Relaxed structures: TiFe2Al5

Films of TiFe2Al5 with (100) faces were cut to different thicknesses. Each has the bulk's composition, and bare surfaces. Indices refer to the conventional cell of the ordered crystal (I4/mmm). On the tetragonal axes of the simpler crystal in which Al and Ti aren't told apart, (100) is of the type {110}. The in-plane lattice was held at the bulk's, and all atoms relaxed.

The (100) surface of TiFe2Al5 (I4/mmm), 3.9 Å film, spin-polarized, relaxed in r2SCAN:
16
Lattice="15.2927 0.0001 0 0 3.843 0 0 0 14.9592" pbc="T T F"
Al 2.058 0 6.404
Al 13.235 0 6.404
Al 0 1.922 6.444
Al 5.68 0 6.545
Al 9.613 0 6.545
Fe 3.995 1.922 6.742
Ti 7.646 1.922 6.668
Fe 11.298 1.922 6.742
Fe 3.651 0 8.217
Fe 11.641 0 8.217
Ti 0 0 8.291
Al 1.967 1.922 8.414
Al 13.326 1.922 8.414
Al 7.646 0 8.515
Al 5.588 1.922 8.556
Al 9.704 1.922 8.556

The (100) surface of TiFe2Al5 (I4/mmm), 3.9 Å film, spin-polarized, relaxed in PBEsol:
16
Lattice="14.2087 0.0001 0 0 3.9238 0 0 0 14.9592" pbc="T T F"
Al 1.947 0 6.31
Al 12.262 0 6.31
Al 5.217 0 6.408
Al 8.992 0 6.408
Al 0 1.962 6.447
Ti 7.104 1.962 6.638
Fe 3.719 1.962 6.784
Fe 10.49 1.962 6.784
Fe 3.386 0 8.175
Fe 10.823 0 8.175
Ti 0 0 8.321
Al 7.104 0 8.512
Al 1.888 1.962 8.551
Al 5.158 1.962 8.649
Al 9.051 1.962 8.649
Al 12.321 1.962 8.551

The (100) surface of TiFe2Al5 (I4/mmm), 5.9 Å film, spin-polarized, relaxed in r2SCAN:
24
Lattice="15.2927 0.0001 0 0 3.843 0 0 0 16.918" pbc="T T F"
Al 5.608 0 6.446
Al 9.685 0 6.446
Al 2.116 0 6.485
Al 13.177 0 6.485
Al 0 1.922 6.546
Ti 7.646 1.922 6.534
Fe 3.915 1.922 6.764
Fe 11.378 1.922 6.764
Ti 0 0 8.459
Fe 3.797 0 8.459
Al 7.646 0 8.459
Fe 11.496 0 8.459
Al 1.993 1.922 8.459
Al 5.696 1.922 8.459
Al 9.597 1.922 8.459
Al 13.3 1.922 8.459
Fe 3.915 1.922 10.154
Fe 11.378 1.922 10.154
Al 2.116 0 10.433
Al 13.177 0 10.433
Al 0 1.922 10.372
Ti 7.646 1.922 10.384
Al 5.608 0 10.473
Al 9.685 0 10.473

The (100) surface of TiFe2Al5 (I4/mmm), 5.9 Å film, spin-polarized, relaxed in PBEsol:
24
Lattice="14.2087 0.0001 0 0 3.9238 0 0 0 16.918" pbc="T T F"
Al 2.027 0 6.429
Al 5.117 0 6.398
Al 9.092 0 6.398
Al 12.182 0 6.429
Al 0 1.962 6.48
Ti 7.104 1.962 6.57
Fe 3.642 1.962 6.735
Fe 10.567 1.962 6.735
Ti 0 0 8.459
Fe 3.453 0 8.459
Al 7.104 0 8.459
Fe 10.755 0 8.459
Al 1.886 1.962 8.459
Al 5.214 1.962 8.459
Al 8.995 1.962 8.459
Al 12.323 1.962 8.459
Fe 3.642 1.962 10.183
Fe 10.567 1.962 10.183
Ti 7.104 1.962 10.348
Al 0 1.962 10.438
Al 2.027 0 10.489
Al 5.117 0 10.52
Al 9.092 0 10.52
Al 12.182 0 10.489

The (100) surface of TiFe2Al5 (I4/mmm), 7.8 Å film, spin-polarized, relaxed in r2SCAN:
32
Lattice="15.2927 0.0001 0 0 3.843 0 0 0 18.8769" pbc="T T F"
Al 2.135 0 6.485
Al 5.613 0 6.468
Al 9.679 0 6.468
Al 13.158 0 6.485
Al 0 1.922 6.505
Ti 7.646 1.922 6.592
Fe 3.941 1.922 6.79
Fe 11.351 1.922 6.79
Ti 0 0 8.447
Al 2.02 1.922 8.437
Al 13.273 1.922 8.437
Fe 3.771 0 8.515
Al 7.646 0 8.471
Fe 11.522 0 8.515
Al 5.652 1.922 8.495
Al 9.641 1.922 8.495
Al 1.995 0 10.382
Al 5.627 0 10.44
Al 9.666 0 10.44
Al 13.298 0 10.382
Al 0 1.922 10.406
Fe 3.876 1.922 10.362
Ti 7.646 1.922 10.43
Fe 11.417 1.922 10.362
Fe 3.705 0 12.087
Fe 11.587 0 12.087
Ti 0 0 12.285
Al 7.646 0 12.372
Al 2.033 1.922 12.409
Al 5.512 1.922 12.392
Al 9.781 1.922 12.392
Al 13.26 1.922 12.409

The (100) surface of TiFe2Al5 (I4/mmm), 7.8 Å film, spin-polarized, relaxed in PBEsol:
32
Lattice="14.2087 0.0001 0 0 3.9238 0 0 0 18.8769" pbc="T T F"
Al 1.932 0 6.433
Al 5.06 0 6.403
Al 9.149 0 6.403
Al 12.277 0 6.433
Fe 3.502 1.962 6.542
Ti 7.104 1.962 6.535
Fe 10.707 1.962 6.542
Al 0 1.962 6.571
Fe 3.375 0 8.385
Al 7.104 0 8.359
Fe 10.833 0 8.385
Al 5.027 1.962 8.405
Al 9.182 1.962 8.405
Ti 0 0 8.601
Al 2.005 1.962 8.573
Al 12.204 1.962 8.573
Al 5.099 0 10.304
Al 9.109 0 10.304
Ti 7.104 1.962 10.276
Al 2.078 0 10.471
Al 12.131 0 10.471
Al 0 1.962 10.518
Fe 3.729 1.962 10.492
Fe 10.48 1.962 10.492
Ti 0 0 12.342
Fe 3.602 0 12.335
Al 7.104 0 12.306
Fe 10.606 0 12.335
Al 5.172 1.962 12.444
Al 9.036 1.962 12.444
Al 2.044 1.962 12.474
Al 12.164 1.962 12.474

The (100) surface of TiFe2Al5 (I4/mmm), 9.8 Å film, spin-polarized, relaxed in r2SCAN:
40
Lattice="15.2927 0.0001 0 0 3.843 0 0 0 20.8358" pbc="T T F"
Al 2.111 0 6.52
Al 5.61 0 6.476
Al 9.683 0 6.476
Al 13.181 0 6.52
Al 0 1.922 6.568
Ti 7.646 1.922 6.6
Fe 3.91 1.922 6.787
Fe 11.383 1.922 6.787
Ti 0 0 8.492
Fe 3.797 0 8.519
Al 7.646 0 8.464
Fe 11.495 0 8.519
Al 2.026 1.922 8.484
Al 5.641 1.922 8.497
Al 9.652 1.922 8.497
Al 13.266 1.922 8.484
Al 2.064 0 10.418
Al 5.598 0 10.418
Al 9.695 0 10.418
Al 13.229 0 10.418
Al 0 1.922 10.418
Fe 3.899 1.922 10.418
Ti 7.646 1.922 10.418
Fe 11.393 1.922 10.418
Ti 0 0 12.343
Fe 3.797 0 12.317
Fe 11.495 0 12.317
Al 5.641 1.922 12.339
Al 9.652 1.922 12.339
Al 7.646 0 12.371
Al 2.026 1.922 12.352
Al 13.266 1.922 12.352
Fe 3.91 1.922 14.048
Fe 11.383 1.922 14.048
Ti 7.646 1.922 14.236
Al 2.111 0 14.315
Al 13.181 0 14.315
Al 0 1.922 14.268
Al 5.61 0 14.359
Al 9.683 0 14.359

The (100) surface of TiFe2Al5 (I4/mmm), 9.8 Å film, spin-polarized, relaxed in PBEsol:
40
Lattice="14.2087 0.0001 0 0 3.9238 0 0 0 20.8358" pbc="T T F"
Al 1.982 0 6.387
Al 5.123 0 6.431
Al 9.085 0 6.431
Al 12.226 0 6.387
Al 0 1.962 6.518
Fe 3.584 1.962 6.539
Fe 10.624 1.962 6.539
Ti 7.104 1.962 6.641
Fe 3.401 0 8.356
Fe 10.808 0 8.356
Ti 0 0 8.505
Al 7.104 0 8.478
Al 2.018 1.962 8.507
Al 5.032 1.962 8.465
Al 9.177 1.962 8.465
Al 12.191 1.962 8.507
Al 2.107 0 10.418
Al 4.975 0 10.418
Al 9.233 0 10.418
Al 12.101 0 10.418
Al 0 1.962 10.418
Fe 3.675 1.962 10.418
Ti 7.104 1.962 10.418
Fe 10.534 1.962 10.418
Ti 0 0 12.33
Al 2.018 1.962 12.329
Al 12.191 1.962 12.329
Al 7.104 0 12.357
Al 5.032 1.962 12.371
Al 9.177 1.962 12.371
Fe 3.401 0 12.48
Fe 10.808 0 12.48
Ti 7.104 1.962 14.195
Al 0 1.962 14.318
Fe 3.584 1.962 14.297
Fe 10.624 1.962 14.297
Al 1.982 0 14.449
Al 5.123 0 14.405
Al 9.085 0 14.405
Al 12.226 0 14.449
